Relaxed structures: GeS

Sheets with different numbers of (0001) layers were taken from layered GeS, stacked as in the bulk. Each sheet stands free in vacuum, and its atoms and in-plane lattice relaxed.

GeS (R3m), relaxed in rev-vdW-DF2 (VASP):
{"group": "R3m", "cell": {"a": 3.798, "c": 9.821}, "sites": [["Ge", "3a", 0, 0, 0.0057], ["S", "3a", 0, 0, 0.4733]]}

A sheet of GeS (R3m), 1 layer, relaxed in rev-vdW-DF2 (VASP):
2
Lattice="3.4605 0 0 -1.7302 2.9968 0 0 0 14.3194" pbc="T T F"
Ge 0 0 6.477
S 0 1.998 7.842

A sheet of GeS (R3m), 2 layers, relaxed in rev-vdW-DF2 (VASP):
4
Lattice="3.4749 0 0 -1.7374 3.0093 0 0 0 17.5932" pbc="T T F"
Ge 0 0 5.794
S 0 2.006 7.155
Ge 1.737 1.003 10.439
S 0 0 11.798

A sheet of GeS (R3m), 3 layers, relaxed in rev-vdW-DF2 (VASP):
6
Lattice="3.4807 0 0 -1.7404 3.0144 0 0 0 20.8669" pbc="T T F"
Ge 0 0 5.111
S 0 2.01 6.471
Ge 1.74 1.005 9.742
S 0 0 11.101
Ge 0 2.01 14.41
S 1.74 1.005 15.767
